Relaxed structures: Mo4S5Se2Te

In Mo4S5Se2Te, every Mo atom was replaced by Ti, V, Zr or Re. Each began in the structure of Mo4S5Se2Te, and the atoms and the lattice relaxed within its symmetry.

Mo4S5Se2Te (P3m1), relaxed in rev-vdW-DF2 (VASP):
{"group": "P3m1", "cell": {"a": 3.245, "c": 25.438}, "sites": [["Mo", "1a", 0, 0, 0.1256], ["Mo", "1a", 0, 0, 0.628], ["Mo", "1c", "2/3", "1/3", 0.3638], ["Mo", "1c", "2/3", "1/3", 0.8767], ["S", "1a", 0, 0, 0.3043], ["S", "1c", "2/3", "1/3", 0.0649], ["S", "1c", "2/3", "1/3", 0.1863], ["S", "1c", "2/3", "1/3", 0.5674], ["S", "1c", "2/3", "1/3", 0.6888], ["Se", "1a", 0, 0, 0.81], ["Se", "1a", 0, 0, 0.9435], ["Te", "1a", 0, 0, 0.4407]]}

Ti4S5Se2Te (P3m1), relaxed in rev-vdW-DF2 (VASP):
{"group": "P3m1", "cell": {"a": 3.403, "c": 24.726}, "sites": [["S", "1a", 0, 0, 0.3043], ["S", "1c", "2/3", "1/3", 0.0652], ["S", "1c", "2/3", "1/3", 0.1853], ["S", "1c", "2/3", "1/3", 0.5692], ["S", "1c", "2/3", "1/3", 0.6895], ["Se", "1a", 0, 0, 0.8113], ["Se", "1a", 0, 0, 0.9434], ["Te", "1a", 0, 0, 0.4407], ["Ti", "1a", 0, 0, 0.1252], ["Ti", "1a", 0, 0, 0.6298], ["Ti", "1c", "2/3", "1/3", 0.3588], ["Ti", "1c", "2/3", "1/3", 0.8774]]}

V4S5Se2Te (P3m1), spin-polarized, relaxed in rev-vdW-DF2 (VASP):
{"group": "P3m1", "cell": {"a": 3.247, "c": 24.581}, "sites": [["S", "1a", 0, 0, 0.3053], ["S", "1c", "2/3", "1/3", 0.0663], ["S", "1c", "2/3", "1/3", 0.185], ["S", "1c", "2/3", "1/3", 0.5691], ["S", "1c", "2/3", "1/3", 0.6878], ["Se", "1a", 0, 0, 0.8115], ["Se", "1a", 0, 0, 0.943], ["Te", "1a", 0, 0, 0.4399], ["V", "1a", 0, 0, 0.1255], ["V", "1a", 0, 0, 0.6287], ["V", "1c", "2/3", "1/3", 0.3605], ["V", "1c", "2/3", "1/3", 0.8773]]}

Zr4S5Se2Te (P3m1), relaxed in rev-vdW-DF2 (VASP):
{"group": "P3m1", "cell": {"a": 3.619, "c": 25.271}, "sites": [["S", "1a", 0, 0, 0.3031], ["S", "1c", "2/3", "1/3", 0.064], ["S", "1c", "2/3", "1/3", 0.1872], ["S", "1c", "2/3", "1/3", 0.5674], ["S", "1c", "2/3", "1/3", 0.6906], ["Se", "1a", 0, 0, 0.8098], ["Se", "1a", 0, 0, 0.9449], ["Te", "1a", 0, 0, 0.4417], ["Zr", "1a", 0, 0, 0.1253], ["Zr", "1a", 0, 0, 0.6293], ["Zr", "1c", "2/3", "1/3", 0.3594], ["Zr", "1c", "2/3", "1/3", 0.8774]]}

Re4S5Se2Te (P3m1), unstable to distortion according to a learned potential, relaxed in rev-vdW-DF2 (VASP):
{"group": "P3m1", "cell": {"a": 3.244, "c": 25.092}, "sites": [["Re", "1a", 0, 0, 0.1244], ["Re", "1a", 0, 0, 0.6294], ["Re", "1c", "2/3", "1/3", 0.3608], ["Re", "1c", "2/3", "1/3", 0.8771], ["S", "1a", 0, 0, 0.3032], ["S", "1c", "2/3", "1/3", 0.064], ["S", "1c", "2/3", "1/3", 0.1839], ["S", "1c", "2/3", "1/3", 0.5694], ["S", "1c", "2/3", "1/3", 0.6896], ["Se", "1a", 0, 0, 0.8087], ["Se", "1a", 0, 0, 0.9456], ["Te", "1a", 0, 0, 0.4438]]}

Ti4S5Se2Te (P3m1), held on the lattice of Mo4S5Se2Te, spin-polarized, relaxed in r2SCAN+D3(BJ) (VASP):
{"group": "P3m1", "cell": {"a": 3.245, "c": 25.447}, "sites": [["S", "1a", 0, 0, 0.302], ["S", "1c", "2/3", "1/3", 0.0654], ["S", "1c", "2/3", "1/3", 0.1843], ["S", "1c", "2/3", "1/3", 0.5704], ["S", "1c", "2/3", "1/3", 0.6895], ["Se", "1a", 0, 0, 0.812], ["Se", "1a", 0, 0, 0.9429], ["Te", "1a", 0, 0, 0.4435], ["Ti", "1a", 0, 0, 0.1248], ["Ti", "1a", 0, 0, 0.6304], ["Ti", "1c", "2/3", "1/3", 0.3574], ["Ti", "1c", "2/3", "1/3", 0.8775]]}

Ti4S5Se2Te (P3m1), held on the lattice of Mo4S5Se2Te, spin-polarized, relaxed in rev-vdW-DF2 (VASP):
{"group": "P3m1", "cell": {"a": 3.245, "c": 25.444}, "sites": [["S", "1a", 0, 0, 0.3023], ["S", "1c", "2/3", "1/3", 0.0657], ["S", "1c", "2/3", "1/3", 0.1856], ["S", "1c", "2/3", "1/3", 0.5687], ["S", "1c", "2/3", "1/3", 0.6888], ["Se", "1a", 0, 0, 0.8107], ["Se", "1a", 0, 0, 0.944], ["Te", "1a", 0, 0, 0.4437], ["Ti", "1a", 0, 0, 0.1256], ["Ti", "1a", 0, 0, 0.6293], ["Ti", "1c", "2/3", "1/3", 0.3583], ["Ti", "1c", "2/3", "1/3", 0.8773]]}
